Crystal record: CoPtNi3Al5 (I4/mmm)

CoPtNi3Al5 was derived from CoPtNi3Al5 (P4mm; itself made from NiAl by substitution) by rearranging the Co and Ni atoms into a pattern of space group I4/mmm.

Method
r2SCAN: meta-GGA DFT (VASP), gave the structure
PBEsol: plane-wave DFT (VASP), relaxed for itself
MACE-MPA-0: machine-learned potential, relaxed for itself

Computing times, on virtual CPUs of a shared Intel Xeon server
Method | k-points | One run
r2SCAN (VASP) | 8×8×8 | not given
PBEsol (VASP) | 8×8×8 | not given
OFR2 (VASP) | 8×8×8 | not given
MACE-MPA-0 | n/a | under 1 s on 1 CPU
PBEsol+DMFT (w2dynamics) | 8×8×8 | 17 min on 16 CPUs
One run is the wall time to compute the 20-atom cell from scratch, at fixed geometry with those k-points, plus any analysis of its bands, orbitals and charges, which differs between methods. DMFT's k-points and times are for primitive cells, which can have fewer atoms, and one run covers its bands and all the iterations of its loop.

r2SCAN tends to overstate a metal's moments. The density of states is a broadened average over interpolated bands, and can be 20% or more from the value at the Fermi level itself. The spins were started parallel, and another order may lie lower.

Structure
data_CoPtNi3Al5
_symmetry_space_group_name_H-M 'I4/mmm'
_symmetry_Int_Tables_number 139
_cell_length_a 4.102
_cell_length_b 4.102
_cell_length_c 29.16
_cell_angle_alpha 90
_cell_angle_beta 90
_cell_angle_gamma 90
loop_
_atom_site_label
_atom_site_fract_x
_atom_site_fract_y
_atom_site_fract_z
Al1 0 0.5 0.25
Al2 0 0.5 0.1536
Al3 0 0.5 0.0569
Ni1 0 0 0.2017
Ni2 0 0 0.2972
Co1 0 0 0.1042
Ni3 0 0 0.3948
Pt1 0 0 0
Pt2 0 0 0.5

Properties
Formation energy (eV/atom): r2SCAN gives −0.729, PBEsol gives −0.709, MACE-MPA-0 gives −0.697
Spin moment per atom (μB): r2SCAN gives 0.17, PBEsol gives 0.01
Volume per atom (Å³): r2SCAN gives 12.27, PBEsol gives 12.16, MACE-MPA-0 gives 12.43
Bulk modulus (GPa): MACE-MPA-0 gives 181
Density of states within 0.4 eV of E_F (states/eV per atom): r2SCAN gives 0.36, PBEsol gives 0.52

It has no band gap in r2SCAN. The force field EAM has no result, as it relaxes the crystal to another structure. Dynamical mean-field theory (PBEsol+DMFT in w2dynamics; U = 7.3 eV and J = 0.88 eV on Co d; U = 8.5 eV and J = 0.93 eV on Ni d) describes the paramagnet at 600 K. Such results depend on U and J. The paramagnet is a Fermi liquid. It has a mass enhancement of 1.3 and no large unscreened d moment.

Stability
At 0 K, MACE-MPA-0 finds no imaginary vibration in a supercell of 80 atoms. In r2SCAN another ordering, of space group P4mm, lies 3 meV/atom lower.